Computed properties of YLuSc2InN5 (C2)

This crystal was derived from Y2Sc2InN5 (Imm2; itself made from ScN by substitution) by rearranging the Y and In atoms into a pattern of space group C2, then replacing 50% of the Y by Lu in an ordered pattern.

VASP relaxed the cell in HSE06, with PBE PAW potentials (N, Sc_sv, Y_sv, In_d, Lu), a 520 eV cutoff, Gaussian smearing of 0.02 eV, 25% exact exchange screened at 0.2 1/Å, and energies, forces and stresses corrected to twice the k-points along each axis by r2SCAN's change. A copy was also relaxed with r2SCAN (VASP).

Computing times, on virtual CPUs of a shared Intel Xeon server
Method | k-points | One run
HSE06 (VASP) | 2×2×2 | 17 min on 16 CPUs
r2SCAN (VASP) | 4×4×4 | 3.1 min on 16 CPUs
OFR2 (VASP) | 4×4×4 | 5 min on 4 CPUs
One run is the wall time to compute the 20-atom cell from scratch, at fixed geometry with those k-points, plus any analysis of its bands, orbitals and charges, which differs between methods. Semilocal runs correct the energies, forces and stresses of HSE06 (VASP) for a coarse k-mesh, and a single run's time leaves them out.

The HSE06 k-mesh is coarse, which can put its gap about 0.1 eV off.

The crystal is monoclinic (C2). Its primitive cell in fractional coordinates:
a, b, c = 5.682, 5.714, 8.753 Å; α, β, γ = 83.78°, 108.94°, 109.5°
N 0.255 0.7479 0.0133
N 0.7583 0.2521 0.0133
N 0.8481 0.7523 0.1933
N 0.3452 0.2477 0.1933
N 0.445 0.7512 0.3916
N 0.9467 0.2488 0.3916
N 0.0486 0.7512 0.6016
N 0.553 0.2488 0.6016
N 0.6581 0.7466 0.8158
N 0.1578 0.2534 0.8158
Sc 0.0037 0 0.0074
Sc 0.5053 0.5 0.0106
Sc 0.0991 0.5 0.1983
Sc 0.6014 0 0.2028
Y 0.3 0.5 0.5999
Y 0.4046 0 0.8092
In 0.8021 0 0.6041
In 0.6978 0.5 0.3956
Lu 0.904 0.5 0.808
Lu 0.1979 0 0.3959

Method | Band gap (eV) | Formation energy (eV/atom) | Volume per atom (Å³)
HSE06 | 1.86 | −1.535 | 12.67
r2SCAN | 1.21 | −1.666 | 12.76

In HSE06 the gap is indirect; the valence edge is mainly N p; the conduction edge is mainly Sc d and Y d. PBEsol in the program VASP disagrees on the band gap, giving 0.71 eV.

At 0 K, the machine-learned potential MACE-MPA-0 finds no imaginary vibration at the zone centre.